Computed properties of Mo4As3P (Pm)

This crystal was built from MoAs (Pnma) by replacing 25% of the As by P in an ordered pattern.

How was it computed?
Structure relaxed by r2SCAN in a DFT program. Relaxed separately: the hybrid HSEsol and PBEsol.

Computing times, on virtual CPUs of a shared AMD EPYC server
Method | k-points | One run
r2SCAN | 6×11×6 | 2.4 min on 1 CPU
PBEsol | 6×11×6 | 93 s on 1 CPU
r2SCAN (second run) | 6×11×6 | 80 s on 1 CPU
HSEsol | 5×9×5 | 2.2 min on 4 CPUs
One run is the wall time to compute the 8-atom cell from scratch, at fixed geometry with those k-points, plus any analysis of its bands, orbitals and charges, which differs between methods.

The formation energy's elemental references include orthorhombic P. HSEsol tends to make a metal's bands too wide and its moments too large, so a GGA is often nearer to measurement. HSEsol is HSE06's screened hybrid on PBEsol in place of PBE. The density of states is a broadened average over interpolated bands, and can be 20% or more from the value at the Fermi level itself.

Where are the atoms?
The crystal is monoclinic (Pm). Its primitive cell in extended XYZ format, in Å:
8
Lattice="5.9552 0 0.0116 0 3.3476 0 0.0124 0 6.3535" pbc="T T T"
P 4.112 0.837 0.443
As 1.866 2.511 5.931
As 4.85 2.511 3.63
As 1.149 0.837 2.725
Mo 3.08 0.837 4.378
Mo 2.951 2.511 1.97
Mo 5.81 2.511 1.165
Mo 0.053 0.837 5.219

What does the calculation predict?
Formation energy (eV/atom): r2SCAN gives −0.350, PBEsol gives −0.377
Volume per atom (Å³): r2SCAN gives 15.83, HSEsol gives 15.17, PBEsol gives 15.44
Bulk modulus (GPa): r2SCAN gives 184, PBEsol gives 198
Density of states within 0.4 eV of E_F (states/eV per atom): r2SCAN gives 0.59, HSEsol gives 0.39, PBEsol gives 0.63
Shear modulus (GPa): r2SCAN gives 95, PBEsol gives 99
Debye temperature from elasticity (K): r2SCAN gives 445, PBEsol gives 453

It has no band gap in r2SCAN, and the states at the Fermi level are mainly Mo d. It has none in HSEsol either.

What is known of its stability?
At 0 K, PBEsol finds no imaginary vibration at the zone centre. Its r2SCAN energy of mixing from MoAs and MoP in the Pnma structure is +8 meV/atom.